Sc8C2Bi3Pb (Amm2)

Sc8C2Bi3Pb was built from Sc4CSb2 (I4/mmm) by replacing Sb by Pb, then replacing 75% of the Pb by Bi in an ordered pattern.

How was it computed?
The DFT code relaxed the cell in r2SCAN, with the DFT code's soft PAW datasets, plane waves to 500 eV, Gaussian smearing of 0.1 eV. A copy was also relaxed with the hybrid HSE06 and PBEsol.

Computing times, on virtual CPUs of a shared AMD EPYC server
Method | k-points | One run
r2SCAN | 5×5×5 | 2 min on 1 CPU
PBEsol | 5×5×5 | 80 s on 1 CPU
HSE06 | 5×5×5 | 1.8 min on 8 CPUs
One run is the wall time to compute the 14-atom cell from scratch, at fixed geometry with those k-points, plus any analysis of its bands, orbitals and charges, which differs between methods.

The formation energy's elemental references include diamond-cubic C. HSE06 tends to make a metal's bands too wide and its moments too large, so a GGA is often nearer to measurement. The density of states is a broadened average over interpolated bands, and can be 20% or more from the value at the Fermi level itself.

What does the calculation predict?
Property | Method and value
Formation energy (eV/atom) | r2SCAN gives −0.855, HSE06 gives −0.825, PBEsol gives −0.757
Volume per atom (Å³) | r2SCAN gives 21.82, HSE06 gives 21.66, PBEsol gives 21.18
Density of states within 0.4 eV of E_F (states/eV per atom) | r2SCAN gives 0.67, HSE06 gives 0.57, PBEsol gives 0.67

It has no band gap in r2SCAN, and the states at the Fermi level are mainly Sc d. It has none in HSE06 either.

What is known of its stability?
At 0 K, the machine-learned potential PET-OMat-S finds no imaginary vibration in a supercell of 56 atoms. Its r2SCAN energy of mixing from Sc4CPb2 and Sc4CBi2 in the I4/mmm structure is −3 meV/atom.

Where are the atoms?
data_Sc8C2Bi3Pb
_symmetry_space_group_name_H-M 'Amm2'
_symmetry_Int_Tables_number 38
_cell_length_a 6.372
_cell_length_b 6.372
_cell_length_c 15.047
_cell_angle_alpha 90
_cell_angle_beta 90
_cell_angle_gamma 90
loop_
_atom_site_label
_atom_site_fract_x
_atom_site_fract_y
_atom_site_fract_z
C1 0 0 0.0003
C2 0.5 0 0.5011
Sc1 0.2509 0.2507 0.4994
Sc2 0 0 0.8502
Sc3 0.5 0 0.3507
Sc4 0.5 0 0.6508
Sc5 0 0 0.1488
Bi1 0 0 0.6468
Bi2 0.5 0 0.1474
Pb1 0.5 0 0.8533
Bi3 0 0 0.3532